Relaxed structures: In3GaTeSe3

A uniaxial stress strained In3GaTeSe3 along [11-20]. Positive strain is tensile. Indices refer to the conventional cell of the ordered crystal (R3m). The atoms and the rest of the lattice relaxed, so that the only stress is the imposed one.

In3GaTeSe3 (R3m), relaxed in rev-vdW-DF2 (VASP):
{"group": "R3m", "cell": {"a": 4.069, "c": 50.209}, "sites": [["Ga", "3a", 0, 0, 0.0012], ["In", "3a", 0, 0, 0.441], ["In", "3a", 0, 0, 0.4967], ["In", "3a", 0, 0, 0.9485], ["Se", "3a", 0, 0, 0.0822], ["Se", "3a", 0, 0, 0.5896], ["Se", "3a", 0, 0, 0.6889], ["Te", "3a", 0, 0, 0.1942]]}

In3GaTeSe3 (R3m), -0.8% uniaxial strain along [11-20], relaxed in HSE06+D3 (VASP):
{"group": "Cm", "cell": {"a": 6.999, "b": 4.0, "c": 17.391, "beta": 97.9}, "sites": [["Ga", "2a", 0.0007, 0, 0.0002], ["In", "2a", 0.4409, 0, 0.3264], ["In", "2a", 0.448, 0.5, 0.8476], ["In", "2a", 0.4955, 0, 0.4876], ["Se", "2a", 0.0839, 0, 0.2535], ["Se", "2a", 0.0911, 0.5, 0.7749], ["Se", "2a", 0.1884, 0.5, 0.0606], ["Te", "2a", 0.1938, 0, 0.576]]}

In3GaTeSe3 (R3m), -0.8% uniaxial strain along [11-20], relaxed in rev-vdW-DF2 (VASP):
{"group": "Cm", "cell": {"a": 7.063, "b": 4.037, "c": 16.948, "beta": 98.17}, "sites": [["Ga", "2a", 0.0016, 0, 0.0032], ["In", "2a", 0.4399, 0, 0.3234], ["In", "2a", 0.4475, 0.5, 0.8457], ["In", "2a", 0.4962, 0, 0.49], ["Se", "2a", 0.0816, 0, 0.2466], ["Se", "2a", 0.0892, 0.5, 0.7689], ["Se", "2a", 0.1904, 0.5, 0.0666], ["Te", "2a", 0.196, 0, 0.5826]]}

In3GaTeSe3 (R3m), -0.8% uniaxial strain along [11-20], relaxed in r2SCAN+D3(BJ) (VASP):
{"group": "Cm", "cell": {"a": 6.994, "b": 3.997, "c": 17.101, "beta": 98.02}, "sites": [["Ga", "2a", 0.0008, 0, 0.0021], ["In", "2a", 0.4408, 0, 0.3244], ["In", "2a", 0.4478, 0.5, 0.8475], ["In", "2a", 0.4957, 0, 0.4882], ["Se", "2a", 0.0831, 0, 0.2494], ["Se", "2a", 0.0902, 0.5, 0.7727], ["Se", "2a", 0.1891, 0.5, 0.0637], ["Te", "2a", 0.1948, 0, 0.5789]]}

In3GaTeSe3 (R3m), -1.6% uniaxial strain along [11-20], relaxed in HSE06+D3 (VASP):
{"group": "Cm", "cell": {"a": 7.016, "b": 3.967, "c": 17.477, "beta": 98.09}, "sites": [["Ga", "2a", 0.0001, 0, 0], ["In", "2a", 0.4407, 0, 0.3267], ["In", "2a", 0.4457, 0.5, 0.848], ["In", "2a", 0.4963, 0, 0.4872], ["Se", "2a", 0.0842, 0, 0.2537], ["Se", "2a", 0.0895, 0.5, 0.7753], ["Se", "2a", 0.1889, 0.5, 0.0605], ["Te", "2a", 0.1969, 0, 0.5756]]}

In3GaTeSe3 (R3m), -1.6% uniaxial strain along [11-20], relaxed in rev-vdW-DF2 (VASP):
{"group": "Cm", "cell": {"a": 7.076, "b": 4.004, "c": 16.998, "beta": 98.33}, "sites": [["Ga", "2a", 0.0021, 0, 0.0029], ["In", "2a", 0.4389, 0, 0.3237], ["In", "2a", 0.4465, 0.5, 0.8459], ["In", "2a", 0.4953, 0, 0.4898], ["Se", "2a", 0.0811, 0, 0.2466], ["Se", "2a", 0.0888, 0.5, 0.7688], ["Se", "2a", 0.1921, 0.5, 0.0665], ["Te", "2a", 0.1974, 0, 0.5826]]}

In3GaTeSe3 (R3m), -1.6% uniaxial strain along [11-20], relaxed in r2SCAN+D3(BJ) (VASP):
{"group": "Cm", "cell": {"a": 7.009, "b": 3.965, "c": 17.157, "beta": 98.15}, "sites": [["Ga", "2a", 0.0004, 0, 0.0016], ["In", "2a", 0.4403, 0, 0.3249], ["In", "2a", 0.4462, 0.5, 0.8475], ["In", "2a", 0.4958, 0, 0.4882], ["Se", "2a", 0.0833, 0, 0.2497], ["Se", "2a", 0.0895, 0.5, 0.7725], ["Se", "2a", 0.1897, 0.5, 0.0634], ["Te", "2a", 0.197, 0, 0.579]]}

In3GaTeSe3 (R3m), -2.4% uniaxial strain along [11-20], relaxed in HSE06+D3 (VASP):
{"group": "Cm", "cell": {"a": 7.036, "b": 3.935, "c": 17.555, "beta": 98.26}, "sites": [["Ga", "2a", 0.0022, 0, 0.9997], ["In", "2a", 0.4385, 0, 0.327], ["In", "2a", 0.446, 0.5, 0.8483], ["In", "2a", 0.4938, 0, 0.4869], ["Se", "2a", 0.0827, 0, 0.254], ["Se", "2a", 0.0905, 0.5, 0.7755], ["Se", "2a", 0.192, 0.5, 0.0602], ["Te", "2a", 0.1968, 0, 0.5753]]}

In3GaTeSe3 (R3m), -2.4% uniaxial strain along [11-20], relaxed in rev-vdW-DF2 (VASP):
{"group": "Cm", "cell": {"a": 7.089, "b": 3.972, "c": 17.048, "beta": 98.48}, "sites": [["Ga", "2a", 0.0025, 0, 0.0027], ["In", "2a", 0.4379, 0, 0.3239], ["In", "2a", 0.4453, 0.5, 0.8461], ["In", "2a", 0.4948, 0, 0.4895], ["Se", "2a", 0.0808, 0, 0.2466], ["Se", "2a", 0.0884, 0.5, 0.7688], ["Se", "2a", 0.1934, 0.5, 0.0666], ["Te", "2a", 0.1992, 0, 0.5826]]}

In3GaTeSe3 (R3m), -2.4% uniaxial strain along [11-20], relaxed in r2SCAN+D3(BJ) (VASP):
{"group": "Cm", "cell": {"a": 7.024, "b": 3.933, "c": 17.188, "beta": 98.33}, "sites": [["Ga", "2a", 0.0013, 0, 0.0015], ["In", "2a", 0.4391, 0, 0.3251], ["In", "2a", 0.4456, 0.5, 0.8476], ["In", "2a", 0.4946, 0, 0.4881], ["Se", "2a", 0.0826, 0, 0.2496], ["Se", "2a", 0.0894, 0.5, 0.7723], ["Se", "2a", 0.1916, 0.5, 0.0635], ["Te", "2a", 0.1982, 0, 0.5792]]}

In3GaTeSe3 (R3m), -2.4% uniaxial strain along [11-20], other dimensions held, relaxed in HSE06+D3 (VASP):
{"group": "Cm", "cell": {"a": 6.984, "b": 3.935, "c": 17.348, "beta": 97.71}, "sites": [["Ga", "2a", 0.0002, 0, 0.0003], ["In", "2a", 0.4407, 0, 0.3264], ["In", "2a", 0.4473, 0.5, 0.8476], ["In", "2a", 0.4938, 0, 0.4877], ["Se", "2a", 0.0855, 0, 0.2522], ["Se", "2a", 0.0923, 0.5, 0.7736], ["Se", "2a", 0.1886, 0.5, 0.0617], ["Te", "2a", 0.194, 0, 0.5774]]}

In3GaTeSe3 (R3m), -2.4% uniaxial strain along [11-20], other dimensions held, relaxed in rev-vdW-DF2 (VASP):
{"group": "Cm", "cell": {"a": 7.048, "b": 3.972, "c": 16.9, "beta": 97.99}, "sites": [["Ga", "2a", 0.0017, 0, 0.0032], ["In", "2a", 0.4387, 0, 0.3234], ["In", "2a", 0.4466, 0.5, 0.8458], ["In", "2a", 0.4948, 0, 0.4899], ["Se", "2a", 0.0822, 0, 0.2454], ["Se", "2a", 0.0902, 0.5, 0.7677], ["Se", "2a", 0.1914, 0.5, 0.0676], ["Te", "2a", 0.1968, 0, 0.5839]]}

In3GaTeSe3 (R3m), -2.4% uniaxial strain along [11-20], other dimensions held, relaxed in r2SCAN+D3(BJ) (VASP):
{"group": "Cm", "cell": {"a": 6.979, "b": 3.933, "c": 17.056, "beta": 97.84}, "sites": [["Ga", "2a", 0.4995, 0.5, 0.0021], ["In", "2a", 0.4406, 0, 0.3245], ["In", "2a", 0.4466, 0.5, 0.8475], ["In", "2a", 0.4951, 0, 0.4883], ["Se", "2a", 0.0847, 0, 0.2483], ["Se", "2a", 0.091, 0.5, 0.7714], ["Se", "2a", 0.1886, 0.5, 0.0646], ["Te", "2a", 0.1962, 0, 0.5802]]}
